Magnetic moments of Eu2AgSi3 (Fddd)

The starting structure is Materials Project mp-1191372.

Method
VASP relaxed the atoms and the lattice in PBE+U, with PBE PAW potentials (Si, Ag, Eu), a 520 eV cutoff, Gaussian smearing of 0.1 eV, U = 6 eV on Eu f and 4×4×4 k-points along the computed cell's own vectors. The spins are collinear and spin–orbit coupling is left out, so no moment has an orbital part. An atom's moment is the part within a sphere round it, so the atoms' moments needn't add up to the cell's. In a test, a search of spin orders like the one below ended with antiparallel spins for three in four known antiferromagnets, and with parallel ones for seven in eight ferromagnets.

Computing times, on virtual CPUs of a shared server
Method | k-points | Work | Runs | Total CPU time
PBE+U (VASP) | 4×4×4 | 1 cell of 24 atoms, relaxed | 5 | 68 h
A total includes any relaxation, mostly from another method's geometry, and further runs for band edges, spin states, other properties or references, whose cells and meshes can differ.

The PBE+U formation energy is against the pure elements, each relaxed by the same method, and has no fitted corrections. In a test on known compounds, such values lay typically 0.05 eV per atom from measured enthalpies, and over 0.18 in one case of ten. It doesn't show whether the crystal is stable against other compounds.

Structure
The crystal is orthorhombic, Fddd (No. 70, origin choice 1), with a = 8.449 Å, b = 14.656 Å, c = 18.064 Å. These and the sites are of the conventional cell, and the computed one has 24 atoms.

Element | Site | Position | Spin moment in PBE+U (μB)
Si | 16f | 0, 0.3384, 0 | −0.02
Si | 32h | 0.2585, 0.0807, 0.0017 | −0.02
Ag | 16f | 0, 0.1669, 0 | 0.00
Eu | 16g | 0, 0, 0.3763 | 6.71
Eu | 16g | 0, 0, 0.1244 | 6.74

Results
Property | Method and value
Net spin moment of the 24-atom cell | PBE+U gives 56.80 μB
Formation energy | PBE+U gives −0.490 eV/atom
Volume | PBE+U gives 23.30 Å³ per atom

In PBE+U the state given has parallel spins, and no gap or one of under 0.1 eV. Its spins started with sizes of 7 μB on Eu. The crystal was first relaxed from a start with parallel spins, and two other patterns of signs were then tried at that geometry. The first state is the one given. The nearest other had antiparallel spins that cancel, and lay 2 meV per atom of Eu above it. So small a difference leaves the true order open. The relaxation kept the symmetry of the atoms and their starting spins. Any distortions of under 0.02 Å were then averaged out.

Experiment
The measured lattice constant a is 8.42 Å (Gil et al., 1999), while PBE+U gives 8.449 Å. The measured lattice constant b is 14.585 Å (Gil et al., 1999), while PBE+U gives 14.656 Å. The measured lattice constant c is 17.864 Å (Gil et al., 1999), while PBE+U gives 18.064 Å.